Relaxed structures: W

Superlattices of W and Nb were built with (001) interfaces. Each has n planes of W and then n of Nb, and n was varied. Each stands free: its atoms and lattice relaxed, so the two kinds of layer share one in-plane lattice. The two pure crystals are given unstrained, in the same structure.

NbW (Pm-3m), 1 + 1 superlattice, relaxed in PBE (Quantum ESPRESSO):
{"group": "Pm-3m", "cell": {"a": 3.241}, "sites": [["Nb", "1a", 0, 0, 0], ["W", "1b", 0.5, 0.5, 0.5]]}

NbW (P4/nmm), 2 + 2 superlattice, relaxed in PBE (Quantum ESPRESSO):
{"group": "P4/nmm", "origin": 2, "cell": {"a": 3.228, "c": 6.526}, "sites": [["Nb", "2c", 0.25, 0.25, 0.3704], ["W", "2c", 0.25, 0.25, 0.8808]]}

NbW (P4/mmm), 3 + 3 superlattice, relaxed in PBE (Quantum ESPRESSO):
{"group": "P4/mmm", "cell": {"a": 3.231, "c": 9.777}, "sites": [["Nb", "1d", 0.5, 0.5, 0.5], ["Nb", "2g", 0, 0, 0.3266], ["W", "1a", 0, 0, 0], ["W", "2h", 0.5, 0.5, 0.1606]]}

NbW (P4/nmm), 4 + 4 superlattice, relaxed in PBE (Quantum ESPRESSO):
{"group": "P4/nmm", "origin": 2, "cell": {"a": 3.229, "c": 13.065}, "sites": [["Nb", "2c", 0.25, 0.25, 0.3053], ["Nb", "2c", 0.25, 0.25, 0.5643], ["W", "2c", 0.25, 0.25, 0.061], ["W", "2c", 0.25, 0.25, 0.8202]]}
